Relaxed structures: Zr3RuRh2

Films of Zr3RuRh2 with (10-10) faces were cut to different thicknesses. Each has the bulk's composition, and bare surfaces. Indices refer to the conventional cell of the ordered crystal (P-3m1). On the cubic axes of the simpler crystal in which Ru and Rh aren't told apart, (10-10) is of the type {211}. The in-plane lattice was held at the bulk's, and all atoms relaxed.

Zr3RuRh2 (P-3m1), relaxed in r2SCAN:
{"group": "P-3m1", "cell": {"a": 4.634, "c": 5.655}, "sites": [["Rh", "2d", "1/3", "2/3", 0.8369], ["Ru", "1b", 0, 0, 0.5], ["Zr", "1a", 0, 0, 0], ["Zr", "2d", "1/3", "2/3", 0.337]]}

Zr3RuRh2 (P-3m1), relaxed in PBEsol:
{"group": "P-3m1", "cell": {"a": 4.592, "c": 5.615}, "sites": [["Rh", "2d", "1/3", "2/3", 0.8373], ["Ru", "1b", 0, 0, 0.5], ["Zr", "1a", 0, 0, 0], ["Zr", "2d", "1/3", "2/3", 0.3373]]}

The (10-10) surface of Zr3RuRh2 (P-3m1), 4.0 Å film, relaxed in r2SCAN:
6
Lattice="4.634 0 0 0 5.655 0 0 0 15.6516" pbc="T T F"
Zr 0 1.943 6.512
Rh 0 4.611 6.831
Zr 2.317 0 7.826
Ru 2.317 2.828 7.826
Rh 0 1.044 8.821
Zr 0 3.712 9.14

The (10-10) surface of Zr3RuRh2 (P-3m1), 4.0 Å film, relaxed in PBEsol:
6
Lattice="4.5925 0 0 0 5.6153 0 0 0 15.6516" pbc="T T F"
Zr 0 1.934 6.515
Rh 0 4.586 6.833
Zr 2.296 0 7.826
Ru 2.296 2.808 7.826
Rh 0 1.029 8.818
Zr 0 3.682 9.136

The (10-10) surface of Zr3RuRh2 (P-3m1), 8.0 Å film, relaxed in r2SCAN:
12
Lattice="4.634 0 0 0 5.655 0 0 0 19.6289" pbc="T T F"
Zr 0 1.982 6.54
Rh 0 4.823 6.776
Zr 2.317 5.596 7.659
Ru 2.317 2.674 7.861
Rh 0 0.975 9.17
Zr 0 3.801 9.18
Zr 2.317 1.854 10.449
Rh 2.317 4.68 10.459
Ru 0 2.981 11.768
Zr 0 0.059 11.97
Rh 2.317 0.832 12.853
Zr 2.317 3.673 13.089

The (10-10) surface of Zr3RuRh2 (P-3m1), 8.0 Å film, relaxed in PBEsol:
12
Lattice="4.5925 0 0 0 5.6153 0 0 0 19.6289" pbc="T T F"
Zr 0 1.959 6.566
Rh 0 4.774 6.79
Zr 2.296 5.554 7.686
Ru 2.296 2.658 7.872
Rh 0 0.96 9.173
Zr 0 3.767 9.182
Zr 2.296 1.848 10.446
Rh 2.296 4.656 10.456
Ru 0 2.957 11.757
Zr 0 0.062 11.943
Rh 2.296 0.841 12.839
Zr 2.296 3.656 13.063

The (10-10) surface of Zr3RuRh2 (P-3m1), 11.9 Å film, relaxed in r2SCAN:
18
Lattice="4.634 0 0 0 5.655 0 0 0 23.6063" pbc="T T F"
Zr 0 1.942 6.53
Rh 0 4.75 6.735
Zr 2.317 5.567 7.633
Ru 2.317 2.667 7.874
Rh 0 0.993 9.129
Zr 0 3.78 9.119
Zr 2.317 1.885 10.433
Rh 2.317 4.75 10.458
Zr 0 0 11.803
Ru 0 2.828 11.803
Rh 2.317 0.905 13.148
Zr 2.317 3.77 13.173
Zr 0 1.875 14.487
Rh 0 4.662 14.477
Ru 2.317 2.988 15.732
Zr 2.317 0.088 15.973
Rh 0 0.905 16.872
Zr 0 3.713 17.076

The (10-10) surface of Zr3RuRh2 (P-3m1), 11.9 Å film, relaxed in PBEsol:
18
Lattice="4.5925 0 0 0 5.6153 0 0 0 23.6063" pbc="T T F"
Zr 0 1.912 6.574
Rh 0 4.699 6.767
Zr 2.296 5.52 7.683
Ru 2.296 2.648 7.891
Rh 0 0.966 9.133
Zr 0 3.737 9.152
Rh 2.296 4.726 10.445
Zr 2.296 1.871 10.457
Zr 0 0 11.803
Ru 0 2.808 11.803
Zr 2.296 3.745 13.149
Rh 2.296 0.889 13.161
Zr 0 1.878 14.454
Rh 0 4.649 14.473
Ru 2.296 2.967 15.715
Zr 2.296 0.095 15.923
Rh 0 0.916 16.839
Zr 0 3.703 17.032

The (10-10) surface of Zr3RuRh2 (P-3m1), 15.9 Å film, relaxed in r2SCAN:
24
Lattice="4.634 0 0 0 5.655 0 0 0 27.5836" pbc="T T F"
Zr 0 1.939 6.512
Rh 0 4.74 6.726
Zr 2.317 5.564 7.617
Ru 2.317 2.656 7.852
Rh 0 0.989 9.121
Zr 0 3.772 9.107
Zr 2.317 1.87 10.421
Rh 2.317 4.734 10.419
Ru 0 2.812 11.812
Zr 0 5.646 11.798
Rh 2.317 0.912 13.123
Zr 2.317 3.741 13.122
Zr 0 1.914 14.462
Rh 0 4.743 14.46
Zr 2.317 0.009 15.786
Ru 2.317 2.843 15.772
Rh 0 0.921 17.165
Zr 0 3.785 17.163
Zr 2.317 1.884 18.477
Rh 2.317 4.666 18.463
Ru 0 2.999 19.732
Zr 0 0.091 19.966
Rh 2.317 0.915 20.857
Zr 2.317 3.716 21.072

The (10-10) surface of Zr3RuRh2 (P-3m1), 15.9 Å film, relaxed in PBEsol:
24
Lattice="4.5925 0 0 0 5.6153 0 0 0 27.5836" pbc="T T F"
Zr 0 1.918 6.577
Rh 0 4.697 6.778
Zr 2.296 5.524 7.685
Ru 2.296 2.645 7.893
Rh 0 0.972 9.147
Zr 0 3.739 9.159
Rh 2.296 4.713 10.434
Zr 2.296 1.863 10.463
Ru 0 2.793 11.824
Zr 0 5.606 11.817
Rh 2.296 0.902 13.127
Zr 2.296 3.716 13.128
Zr 0 1.9 14.455
Rh 0 4.713 14.456
Zr 2.296 0.009 15.766
Ru 2.296 2.822 15.76
Rh 0 0.902 17.15
Zr 0 3.752 17.121
Zr 2.296 1.877 18.425
Rh 2.296 4.643 18.437
Ru 0 2.971 19.69
Zr 0 0.091 19.899
Rh 2.296 0.918 20.805
Zr 2.296 3.697 21.007
